Relaxed structures: Pt8Cu

One point defect at a time was put into Pt8Cu: Pt vacancy (next to 2 Cu and 10 Pt); Cu-on-Pt antisite (next to 2 Cu and 10 Pt); H interstitial. The perfect cell has 27 atoms. Its lattice was held, and the atoms relaxed.

A neutral Pt vacancy (next to 2 Cu and 10 Pt) in Pt8Cu (I4/mmm), 27-atom cell, relaxed in r2SCAN:
{"group": "Fmm2", "cell": {"a": 11.721, "b": 11.722, "c": 11.721}, "sites": [["Cu", "4a", 0, 0, 0.0008], ["Cu", "8c", 0, 0.1648, 0.4972], ["Pt", "4a", 0, 0, 0.661], ["Pt", "8c", 0, 0.1626, 0.1674], ["Pt", "8c", 0, 0.1683, 0.8365], ["Pt", "8d", 0.1582, 0, 0.4947], ["Pt", "8d", 0.1619, 0, 0.1684], ["Pt", "8d", 0.1659, 0, 0.8358], ["Pt", "16e", 0.1616, 0.1627, 0.3355], ["Pt", "16e", 0.1638, 0.1662, 0.0005], ["Pt", "16e", 0.1648, 0.1664, 0.6644]]}

A neutral Pt vacancy (next to 2 Cu and 10 Pt) in Pt8Cu (I4/mmm), 27-atom cell, relaxed in PBEsol:
{"group": "Fmm2", "cell": {"a": 11.653, "b": 11.664, "c": 11.653}, "sites": [["Cu", "4a", 0, 0, 0.0008], ["Cu", "8c", 0, 0.1649, 0.4975], ["Pt", "4a", 0, 0, 0.6618], ["Pt", "8c", 0, 0.1629, 0.1673], ["Pt", "8c", 0, 0.1682, 0.8361], ["Pt", "8d", 0.159, 0, 0.4952], ["Pt", "8d", 0.1623, 0, 0.1681], ["Pt", "8d", 0.1662, 0, 0.8356], ["Pt", "16e", 0.1618, 0.1631, 0.3353], ["Pt", "16e", 0.1642, 0.1662, 0.0003], ["Pt", "16e", 0.1649, 0.1665, 0.6646]]}

A neutral Cu-on-Pt antisite (next to 2 Cu and 10 Pt) in Pt8Cu (I4/mmm), 27-atom cell, relaxed in r2SCAN:
{"group": "Fmm2", "cell": {"a": 11.721, "b": 11.722, "c": 11.721}, "sites": [["Cu", "4a", 0, 0, 0.0007], ["Cu", "4a", 0, 0, 0.3346], ["Cu", "8c", 0, 0.1659, 0.4985], ["Pt", "4a", 0, 0, 0.6627], ["Pt", "8c", 0, 0.1644, 0.1655], ["Pt", "8c", 0, 0.1672, 0.837], ["Pt", "8d", 0.1596, 0, 0.4968], ["Pt", "8d", 0.1639, 0, 0.1662], ["Pt", "8d", 0.1653, 0, 0.836], ["Pt", "16e", 0.1629, 0.1646, 0.3355], ["Pt", "16e", 0.1636, 0.1663, 0.0004], ["Pt", "16e", 0.1645, 0.1666, 0.6646]]}

A neutral Cu-on-Pt antisite (next to 2 Cu and 10 Pt) in Pt8Cu (I4/mmm), 27-atom cell, relaxed in PBEsol:
{"group": "Fmm2", "cell": {"a": 11.653, "b": 11.664, "c": 11.653}, "sites": [["Cu", "4a", 0, 0, 0.0007], ["Cu", "4a", 0, 0, 0.3347], ["Cu", "8c", 0, 0.1658, 0.4986], ["Pt", "4a", 0, 0, 0.6632], ["Pt", "8c", 0, 0.1646, 0.1656], ["Pt", "8c", 0, 0.1672, 0.8366], ["Pt", "8d", 0.1603, 0, 0.4972], ["Pt", "8d", 0.1641, 0, 0.1662], ["Pt", "8d", 0.1655, 0, 0.8357], ["Pt", "16e", 0.1631, 0.1648, 0.3353], ["Pt", "16e", 0.164, 0.1663, 0.0003], ["Pt", "16e", 0.1646, 0.1667, 0.6647]]}

A neutral H interstitial in Pt8Cu (I4/mmm), 27-atom cell, relaxed in r2SCAN:
28
Lattice="-8.2882 0 0 0 -8.2882 0 4.1441 -4.1441 5.8611" pbc="T T T"
H -0.94 -1.375 0.307
Pt -4.128 -6.871 1.946
Pt -1.337 -6.928 1.948
Pt -1.404 -4.151 1.949
Cu -4.127 -4.143 1.946
Pt -4.137 -1.418 1.946
Pt -1.347 -9.632 1.996
Pt 1.375 -9.643 1.956
Pt 1.367 -6.938 1.95
Pt -6.851 -4.148 1.95
Pt 0.021 -11.022 3.906
Pt -2.712 -8.285 3.902
Cu 0.016 -8.287 3.902
Pt 2.737 -8.295 3.894
Pt 0.012 -5.563 3.899
Pt -5.482 -5.493 3.876
Pt -2.775 -5.49 3.893
Pt -5.477 -2.792 3.899
Pt -2.773 -2.789 3.896
Cu -4.084 -12.366 5.836
Pt 1.415 -12.42 5.848
Pt 1.339 -6.96 5.846
Pt -4.104 -6.917 5.835
Pt -4.127 -9.704 5.854
Pt -1.334 -9.64 5.856
Pt 1.367 -9.642 5.854
Pt -1.334 -6.938 5.854
Pt -1.399 -4.146 5.854

A neutral H interstitial in Pt8Cu (I4/mmm), 27-atom cell, relaxed in PBEsol:
28
Lattice="-8.2397 0 0 0 -8.2397 0 4.1199 -4.1199 5.8321" pbc="T T T"
H -1.149 -1.327 0.161
Pt -6.863 -9.587 1.948
Pt -1.322 -6.887 1.945
Pt 1.371 -6.894 1.945
Pt -4.095 -6.835 1.942
Pt -6.808 -4.122 1.943
Cu -4.096 -4.121 1.942
Pt -1.385 -4.128 1.944
Pt -4.103 -1.409 1.943
Pt -1.324 -9.583 1.98
Pt 0.027 -10.958 3.888
Pt -2.691 -8.239 3.887
Cu 0.024 -8.241 3.887
Pt 2.734 -8.247 3.882
Pt -5.442 -5.465 3.86
Pt -2.746 -5.464 3.88
Pt 0.019 -5.53 3.884
Pt -5.439 -2.772 3.883
Pt -2.747 -2.773 3.883
Cu -4.053 -12.313 5.823
Pt 1.412 -12.348 5.825
Pt -4.095 -9.646 5.83
Pt -1.321 -9.587 5.831
Pt 1.371 -9.592 5.83
Pt -4.079 -6.861 5.823
Pt -1.326 -6.895 5.83
Pt 1.338 -6.925 5.825
Pt -1.38 -4.121 5.83
